Relaxed structures: In3AlP2Sb2

In In3AlP2Sb2, one P atom in 8 (next to 1 Al and 3 In) was replaced by Se or Sn. All runs used one cell of 32 atoms, in which the atoms and the lattice relaxed.

In3AlP2Sb2 (Pm), relaxed in r2SCAN:
{"group": "Pm", "cell": {"a": 6.075, "b": 4.305, "c": 8.71, "beta": 90.27}, "sites": [["Al", "1b", 0.5205, 0.5, 0.2317], ["In", "1a", 0.0229, 0, 0.0254], ["In", "1a", 0.9729, 0, 0.4727], ["In", "1b", 0.4745, 0.5, 0.7708], ["P", "1a", 0.7225, 0, 0.235], ["P", "1b", 0.2619, 0.5, 0.0255], ["Sb", "1a", 0.7618, 0, 0.7583], ["Sb", "1b", 0.2629, 0.5, 0.4806]]}

In3AlP2Sb2 (Pm), relaxed in PBEsol:
{"group": "Pm", "cell": {"a": 6.047, "b": 4.285, "c": 8.664, "beta": 90.27}, "sites": [["Al", "1b", 0.5217, 0.5, 0.2317], ["In", "1a", 0.0233, 0, 0.0255], ["In", "1a", 0.9725, 0, 0.4721], ["In", "1b", 0.4738, 0.5, 0.7714], ["P", "1a", 0.7225, 0, 0.2344], ["P", "1b", 0.261, 0.5, 0.0257], ["Sb", "1a", 0.7619, 0, 0.7581], ["Sb", "1b", 0.2632, 0.5, 0.481]]}

In3AlP2Sb2 (Pm), relaxed in HSE06:
{"group": "Pm", "cell": {"a": 6.069, "b": 4.3, "c": 8.696, "beta": 90.28}, "sites": [["Al", "1b", 0.5202, 0.5, 0.2318], ["In", "1a", 0.0229, 0, 0.0254], ["In", "1a", 0.9731, 0, 0.4731], ["In", "1b", 0.4748, 0.5, 0.7705], ["P", "1a", 0.7233, 0, 0.2352], ["P", "1b", 0.2616, 0.5, 0.0249], ["Sb", "1a", 0.7615, 0, 0.7584], ["Sb", "1b", 0.2626, 0.5, 0.4807]]}

Se substituting for P (next to 1 Al and 3 In) in In3AlP2Sb2 (Pm), 1 in 8, relaxed in r2SCAN:
32
Lattice="-6.0398 8.7368 -0.0143 -6.0398 -8.7368 -0.0143 -6.0198 0 8.7373" pbc="T T T"
In -9.219 -2.201 1.995
In -3.179 -2.167 2.01
In -3.176 2.184 1.994
Sb -7.479 -4.378 2.108
Sb -13.519 0.01 2.093
Sb -7.461 -0.038 2.077
In -9.11 2.184 2.129
Sb -7.461 4.407 2.077
Sb -10.499 -6.553 4.517
Sb -10.483 -2.187 4.535
Sb -10.483 6.556 4.535
In -12.228 -4.361 4.581
In -12.226 -0.014 4.596
In -6.188 -0.008 4.595
Sb -10.506 2.184 4.578
In -12.226 4.382 4.596
P -7.728 -0.006 6.649
Al -14.892 2.184 6.607
P -7.728 4.374 6.649
P -7.716 -4.371 6.673
Al -14.943 -2.184 6.686
Al -8.903 -2.184 6.7
P -13.756 0.002 6.658
Al -8.897 2.184 6.725
Se -10.496 -6.553 8.499
In -11.994 -4.19 8.485
P -10.465 -2.13 8.499
In -11.908 0.029 8.471
P -10.477 2.184 8.503
In -11.908 4.339 8.471
P -10.465 6.498 8.499
In -11.994 8.558 8.485

Se substituting for P (next to 1 Al and 3 In) in In3AlP2Sb2 (Pm), 1 in 8, relaxed in PBEsol:
32
Lattice="-5.9955 8.719 -0.0143 -5.9955 -8.719 -0.0143 -5.9755 0 8.6785" pbc="T T T"
In -9.155 -2.199 1.979
In -3.159 -2.16 1.993
In -3.152 2.18 1.976
Sb -7.425 -4.369 2.095
Sb -13.42 0.01 2.081
Sb -7.408 -0.042 2.061
In -9.044 2.18 2.105
Sb -7.408 4.402 2.061
Sb -10.424 -6.539 4.482
Sb -10.407 -2.183 4.505
Sb -10.43 2.18 4.545
Sb -10.407 6.543 4.505
In -12.14 -4.353 4.552
In -12.137 -0.013 4.571
In -6.144 -0.007 4.566
In -12.137 4.373 4.571
P -7.665 -4.361 6.633
Al -14.817 -2.18 6.643
P -13.661 0.001 6.619
P -7.677 -0.004 6.605
Al -14.773 2.18 6.564
P -7.677 4.363 6.605
Al -8.822 -2.179 6.657
Al -8.819 2.18 6.679
Se -10.433 -6.539 8.446
In -11.9 -4.18 8.424
P -10.393 -2.121 8.441
In -11.816 0.03 8.409
P -10.408 2.18 8.445
In -11.816 4.33 8.409
P -10.393 6.481 8.441
In -11.9 8.54 8.424

Se substituting for P (next to 1 Al and 3 In) in In3AlP2Sb2 (Pm), 1 in 8, relaxed in HSE06:
32
Lattice="-6.0314 8.7393 -0.0159 -6.0314 -8.7393 -0.0159 -6.0091 0 8.7106" pbc="T T T"
In -9.206 -2.2 1.99
In -3.175 -2.169 2.006
In -3.166 2.185 1.988
Sb -7.472 -4.376 2.099
Sb -13.503 0.007 2.083
Sb -7.452 -0.04 2.069
In -9.091 2.185 2.12
Sb -7.452 4.41 2.069
Sb -10.487 -6.554 4.5
Sb -10.472 -2.187 4.524
Sb -10.472 6.557 4.524
In -12.206 -4.362 4.562
In -12.204 -0.012 4.576
In -6.175 -0.007 4.578
Sb -10.494 2.185 4.559
In -12.204 4.382 4.576
P -7.699 -4.371 6.649
P -13.731 0.001 6.633
P -7.712 -0.006 6.626
Al -14.866 2.185 6.58
P -7.712 4.375 6.626
Al -14.916 -2.185 6.665
Al -8.885 -2.185 6.681
Al -8.882 2.185 6.699
In -11.888 0.028 8.442
In -11.888 4.342 8.442
Se -10.483 -6.554 8.477
In -11.977 -4.187 8.457
P -10.454 -2.131 8.476
P -10.464 2.185 8.479
P -10.454 6.5 8.476
In -11.977 8.557 8.457

Sn substituting for P (next to 1 Al and 3 In) in In3AlP2Sb2 (Pm), 1 in 8, relaxed in r2SCAN:
32
Lattice="-6.1827 8.56 -0.0111 -6.1827 -8.56 -0.0111 -6.1669 0 8.7649" pbc="T T T"
In -3.285 -2.169 1.994
In -9.468 -2.111 1.983
In -3.271 2.14 2.018
Sb -7.675 -4.248 2.109
Sb -7.609 -0.008 2.139
In -9.417 2.14 2.149
Sb -7.609 4.288 2.139
Sb -7.675 8.528 2.109
Sb -10.717 -6.42 4.531
Sb -10.705 -2.158 4.527
Sb -10.705 6.438 4.527
In -12.532 -4.27 4.633
In -6.331 -4.243 4.579
In -12.514 -0.037 4.568
In -6.349 -0.01 4.644
Sb -10.74 2.14 4.623
P -14.002 -0.035 6.648
Al -15.157 2.14 6.591
P -7.82 -4.245 6.659
Al -15.338 -2.134 6.708
Al -9.155 -2.146 6.719
P -7.93 -0.03 6.677
P -7.93 4.31 6.677
Al -9.146 2.14 6.77
Sn -10.72 -6.42 8.532
In -12.292 -4.178 8.51
P -10.737 -2.095 8.527
In -6.11 -0.102 8.522
In -12.21 0.024 8.534
In -12.21 4.256 8.534
P -10.737 6.375 8.527
P -10.72 2.14 8.559

Sn substituting for P (next to 1 Al and 3 In) in In3AlP2Sb2 (Pm), 1 in 8, relaxed in PBEsol:
32
Lattice="-6.1535 8.5183 -0.011 -6.1535 -8.5183 -0.011 -6.138 0 8.7157" pbc="T T T"
In -3.268 -2.16 1.976
In -9.422 -2.1 1.965
In -3.264 2.13 2.01
Sb -7.638 -4.23 2.096
Sb -7.574 -0.002 2.128
In -9.385 2.13 2.136
Sb -7.574 4.261 2.128
Sb -7.638 8.489 2.096
Sb -10.667 -6.389 4.513
Sb -10.649 -2.151 4.495
In -12.454 -0.043 4.544
Sb -10.649 6.41 4.495
In -12.475 -4.247 4.611
In -6.301 -4.217 4.555
In -6.322 -0.012 4.622
Sb -10.693 2.13 4.602
P -7.779 -4.222 6.625
P -13.933 -0.037 6.615
P -7.894 -0.03 6.643
Al -15.07 2.13 6.552
P -7.894 4.29 6.643
Al -15.263 -2.12 6.67
Al -9.109 -2.139 6.681
Al -9.093 2.13 6.735
Sn -10.675 -6.389 8.473
In -12.235 -4.152 8.46
P -10.693 -2.085 8.48
In -6.082 -0.107 8.471
In -12.151 0.026 8.487
P -10.674 2.13 8.512
In -12.151 4.233 8.487
P -10.693 6.344 8.48

Sn substituting for P (next to 1 Al and 3 In) in In3AlP2Sb2 (Pm), 1 in 8, relaxed in HSE06:
32
Lattice="-6.1877 8.5576 -0.0103 -6.1877 -8.5576 -0.0103 -6.173 0 8.7299" pbc="T T T"
In -3.288 -2.166 1.991
In -9.475 -2.112 1.98
In -3.269 2.139 2.017
Sb -7.689 -4.246 2.102
Sb -7.617 -0.015 2.128
In -9.401 2.139 2.131
Sb -7.617 4.293 2.128
Sb -7.689 8.525 2.102
Sb -10.733 -6.418 4.531
Sb -10.721 -2.158 4.509
In -12.519 -0.035 4.548
Sb -10.721 6.436 4.509
In -12.54 -4.268 4.617
In -6.331 -4.244 4.559
In -6.352 -0.011 4.627
Sb -10.751 2.139 4.595
P -7.822 -4.244 6.631
P -14.01 -0.035 6.621
P -7.937 -0.032 6.65
Al -15.156 2.139 6.577
P -7.937 4.311 6.65
Al -15.355 -2.132 6.68
Al -9.167 -2.147 6.69
Al -9.152 2.139 6.74
Sn -10.748 -6.418 8.489
In -12.306 -4.173 8.478
P -10.749 -2.096 8.498
In -6.119 -0.106 8.488
In -12.216 0.02 8.499
P -10.736 2.139 8.527
In -12.216 4.258 8.499
P -10.749 6.375 8.498
